Computed properties of V4NO (I41md)

V4NO was built from Ti4NO (I41md) by replacing Ti by V.

How was it computed?
The geometry is from PBEsol (our DFT code, 420 eV cutoff) under symmetry constraints. Single-point runs followed with the hybrid HSE06 (our DFT code). Values from the machine-learned potential PET-OMat-S and r2SCAN (VASP) follow a separate relaxation.

Computing times, on virtual CPUs of a shared AMD EPYC server
Method | k-points | One run
PBEsol (our DFT code) | 7×7×7 | 36 s on 1 CPU
r2SCAN (VASP) | 7×7×7 | not given
HSE06 (our DFT code) | 7×7×7 | 2.1 min on 8 CPUs
PET-OMat-S | n/a | under 1 s on 1 CPU
PBEsol+DMFT (w2dynamics) | 8×8×8 | not given
One run is the wall time to compute the 12-atom cell from scratch, at fixed geometry with those k-points, plus any analysis of its bands, orbitals and charges, which differs between methods. DMFT's k-points and times are for primitive cells, which can have fewer atoms, and one run covers its bands and all the iterations of its loop.

A machine-learned potential finds that this structure, once disturbed, distorts and gains at least 50 meV per atom. HSE06 tends to make a metal's bands too wide and its moments too large, so a GGA is often nearer to measurement. The density of states is a broadened average over interpolated bands, and can be 20% or more from the value at the Fermi level itself.

Where are the atoms?
data_V4NO
_symmetry_space_group_name_H-M 'I41md'
_symmetry_Int_Tables_number 109
_cell_length_a 6.684
_cell_length_b 6.684
_cell_length_c 5.597
_cell_angle_alpha 90
_cell_angle_beta 90
_cell_angle_gamma 90
loop_
_atom_site_label
_atom_site_fract_x
_atom_site_fract_y
_atom_site_fract_z
N1 0 0 0.9957
O1 0 0 0.4974
V1 0.2887 0 0.5
V2 0 0.2122 0.2444

What does the calculation predict?
Property | Method and value
Formation energy (eV/atom) | PBEsol gives −1.165, r2SCAN gives −1.172
Volume per atom (Å³) | PBEsol gives 10.42, PET-OMat-S gives 12.11, r2SCAN gives 10.66
Bulk modulus (GPa) | PET-OMat-S gives 118
Density of states within 0.4 eV of E_F (states/eV per atom) | PBEsol gives 0.80, HSE06 gives 0.48, r2SCAN gives 0.77
Highest phonon at Γ (cm⁻¹) | PBEsol gives 727, PET-OMat-S gives 612

It has no band gap in PBEsol, and the states at the Fermi level are mainly V d. It has none in HSE06 either. Dynamical mean-field theory (PBEsol+DMFT in w2dynamics; U = 5.8 eV and J = 0.64 eV on V d; a static U of 6 eV on N p and 8 eV on O p) describes the paramagnet at 600 K. Such results depend on U and J, and some true Mott insulators stay metals. The paramagnet is a Fermi liquid. It has a mass enhancement of 1.4 and no large unscreened d moment.

What is known of its stability?
At 0 K, PBEsol finds it unstable, with imaginary vibration at the zone centre (down to 95i cm⁻¹).